Orthorhombic Al3Ga4N4P3 from first principles

Al3Ga4N4P3 was built from Al3B4N4P3 (Imm2; itself made from BN by substitution) by replacing B by Ga.

We optimised the atoms and lattice with plane-wave r2SCAN+rVV10 in VASP, keeping the symmetry. We then ran the hybrid HSE06 (VASP) and OFR2 (VASP) on the result. For comparison we relaxed it with rev-vdW-DF2 (VASP).

Computing times, on virtual CPUs of a shared Intel Xeon server
Method | k-points | One run
r2SCAN+rVV10 (VASP) | 9×9×9 | 2.9 min on 16 CPUs
rev-vdW-DF2 (VASP) | 9×9×9 | 2.8 min on 12 CPUs
OFR2 (VASP) | 9×9×9 | 3.3 min on 8 CPUs
HSE06 (VASP) | 5×5×5 | 84 min on 16 CPUs
One run is the wall time to compute the 14-atom cell from scratch, at fixed geometry with those k-points, plus any analysis of its bands, orbitals and charges, which differs between methods.

An atom moved by 1.1 Å as the cell relaxed, so its bonds may not be those that it was built with. The cell's proportions changed by 43% as it relaxed. The formation energy's elemental references include orthorhombic P. OFR2 is an orbital-free form of r2SCAN, made for metals, which takes the density's Laplacian in place of the kinetic energy density. OFR2 typically makes a semiconductor's gap 1.0 eV too narrow. The density of states is a broadened average over interpolated bands, and can be 20% or more from the value at the Fermi level itself.

data_Al3Ga4N4P3
_symmetry_space_group_name_H-M 'Imm2'
_symmetry_Int_Tables_number 44
_cell_length_a 3.475
_cell_length_b 3.477
_cell_length_c 33.674
_cell_angle_alpha 90
_cell_angle_beta 90
_cell_angle_gamma 90
loop_
_atom_site_label
_atom_site_fract_x
_atom_site_fract_y
_atom_site_fract_z
Ga1 0 0 0.0112
Ga2 0 0 0.2777
Ga3 0 0 0.7184
Ga4 0 0 0.5732
N1 0 0.5 0.3076
N2 0.5 0 0.248
N3 0 0.5 0.1884
N4 0 0.5 0.0421
Al1 0 0 0.4235
Al2 0 0 0.8356
Al3 0 0 0.1604
P1 0 0.5 0.4675
P2 0.5 0 0.3796
P3 0.5 0 0.1167

Property | Method and value
Band gap (eV) | r2SCAN+rVV10 gives 0.25, HSE06 gives 0.73, rev-vdW-DF2 gives 0.00, OFR2 gives 0.07
Formation energy (eV/atom) | r2SCAN+rVV10 gives −0.610, rev-vdW-DF2 gives −0.516
Volume per atom (Å³) | r2SCAN+rVV10 gives 14.53, rev-vdW-DF2 gives 14.82
Density of states within 0.4 eV of E_F (states/eV per atom) | rev-vdW-DF2 gives 0.07